Relaxed structures: La2NiO4

The amount of P in La2NiO4 was varied, by putting it in place of one O atom (next to 2 Ni) in cells of 28 and 14 atoms. In each cell the atoms and the lattice relaxed.

P substituting for O (next to 2 Ni) in La2NiO4 (Cmce), 6.25% P, spin-polarized, relaxed in PBEsol:
28
Lattice="2.7637 -6.4825 0.0309 5.639 0.0225 5.2456 -5.6616 -0.0893 5.2651" pbc="T T T"
Ni 0.05 -0.111 0.067
La 2.623 -4.703 2.547
O 0.015 -4.301 2.597
O 3.358 -2.55 2.572
La -0.52 -2 2.741
P 1.349 -0.311 3.777
O -1.576 -0.054 4.033
O 2.563 -4.173 5.248
O -0.587 -2.557 5.152
La 3.077 -1.882 5.246
Ni 2.741 -6.226 5.278
La 0.029 -4.752 5.267
La 5.767 -4.68 5.268
O -3.237 -4.218 5.349
O 5.54 -2.232 5.311
La -2.82 -1.826 5.505
O -1.316 -6.213 6.531
O 1.428 -0.04 6.482
O -1.328 -0.061 6.638
O 4.205 -0.049 6.596
La 0.014 -1.834 7.849
Ni 5.523 -6.434 7.906
Ni 0.013 -6.238 7.908
O 2.822 -2.351 7.853
La 2.704 -4.776 7.976
O 0.426 -4.133 7.958
O 4.112 -6.502 9.186
O 1.378 -6.55 9.253

P substituting for O (next to 2 Ni) in La2NiO4 (Cmce), 6.25% P, spin-polarized, relaxed in HSE06 (doubtful):
28
Lattice="2.8448 -6.3553 -0.0018 5.7558 0.0288 5.4492 -5.8352 -0.0629 5.5298" pbc="T T T"
Ni 0.063 -0.073 0.061
O 1.427 -6.297 1.435
O 3.38 -2.404 2.485
La 2.591 -4.535 2.689
La -0.53 -1.924 2.745
O -0.008 -4.214 2.909
P 1.321 -0.217 3.888
O 4.349 -0.1 4.114
O -1.664 -0.182 4.268
O 2.477 -4.06 5.179
La -0.013 -4.658 5.433
La 5.931 -4.582 5.418
Ni 2.752 -6.094 5.489
O -3.23 -4.165 5.452
La 3.057 -1.808 5.483
O -0.489 -2.431 5.726
La -2.818 -1.791 5.733
O 5.534 -2.25 5.769
O 4.337 -6.29 6.624
O -1.261 -6.203 6.775
O 1.498 -6.189 6.967
O 2.911 -2.286 7.969
La -0.073 -1.792 8.117
Ni 5.609 -6.312 8.202
Ni 0.061 -6.203 8.237
La 2.702 -4.656 8.414
O 0.401 -3.999 8.613
O 1.245 -0.092 9.486

P substituting for O (next to 2 Ni) in La2NiO4 (Cmce), 12.5% P, spin-polarized, relaxed in PBEsol:
14
Lattice="6.1685 0 0.1061 0.1217 0 5.0743 -3.0843 -6.6366 -0.053" pbc="T T T"
O -0.592 -2.646 -0.007
La 0.236 -4.784 0.061
O 2.566 -4.189 0.095
La 3.417 -1.94 0.141
O -1.512 -6.392 1.242
O 4.657 -0.088 1.348
La -0.272 -1.94 2.449
La 2.909 -4.784 2.529
O 0.579 -4.189 2.495
Ni 0.151 -6.328 2.588
O 3.737 -2.646 2.597
O 1.633 -6.615 3.832
P 1.633 -0.224 3.832
Ni 3.115 -6.328 5.076

P substituting for O (next to 2 Ni) in La2NiO4 (Cmce), 12.5% P, spin-polarized, relaxed in HSE06 (doubtful):
14
Lattice="6.316 0 -0.0438 -0.0033 0 5.3397 -3.158 -6.443 0.0219" pbc="T T T"
Ni 3.027 -6.144 0.001
La 0.26 -4.639 0.031
O 2.633 -4.113 0.038
La 3.517 -1.875 0.034
O -0.595 -2.533 0.078
O -1.58 -6.286 1.346
O 4.736 -0.045 1.302
Ni 0.129 -6.144 2.647
La 2.896 -4.639 2.617
O 0.523 -4.113 2.61
O 3.751 -2.533 2.57
La -0.36 -1.875 2.614
P 1.577 -0.125 3.994
O 4.735 -0.037 3.972
